Monoclinic HfTa2NbN4 from first principles

HfTa2NbN4 was modelled from ZrTa2NbN4 (P2/m; itself made from NbN by substitution) by replacing Zr by Hf.

Method
PBEsol: plane-wave DFT (GPAW), gave the structure
MACE-MPA-0: machine-learned potential, relaxed for itself

Computing times, on virtual CPUs of a shared server
Method | k-points | One run
PBEsol (GPAW) | 8×13×8 | 3.3 min on 8 CPUs
r2SCAN+rVV10 (VASP) | 8×13×8 | not given
MACE-MPA-0 | n/a | under 1 s on 1 CPU
One run is the wall time to compute the 8-atom cell from scratch, at fixed geometry with those k-points, plus any analysis of its bands, orbitals and charges, which differs between methods.

A machine-learned potential finds that this structure, once disturbed, distorts and gains at least 41 meV per atom. The density of states is a broadened average over interpolated bands, and can be 20% or more from the value at the Fermi level itself.

Structure
The crystal is monoclinic (P2/m). Its primitive cell in POSCAR format:
HfTa2NbN4
1.0
5.4036 0 -0.0004
0 3.1151 0
-1.8015 0 5.0896
N Hf Nb Ta
4 1 1 2
Direct
0.7432 0 0.7469
0.2557 0.5 0.7504
0.2568 0 0.2531
0.7443 0.5 0.2496
0 0 0.5
0 0.5 0
0.5 0 0
0.5 0.5 0.5

Properties
Property | Method and value
Formation energy (eV/atom) | PBEsol gives −1.312, MACE-MPA-0 gives −1.160
Volume per atom (Å³) | PBEsol gives 10.71, MACE-MPA-0 gives 11.14
Bulk modulus (GPa) | MACE-MPA-0 gives 320
Density of states at E_F (states/eV per atom) | PBEsol gives 0.38

It has no band gap in PBEsol, and the states at the Fermi level are mainly Ta d and Nb d.

Stability
At 0 K, MACE-MPA-0 finds it unstable, with imaginary vibration at the zone centre (down to 130i cm⁻¹).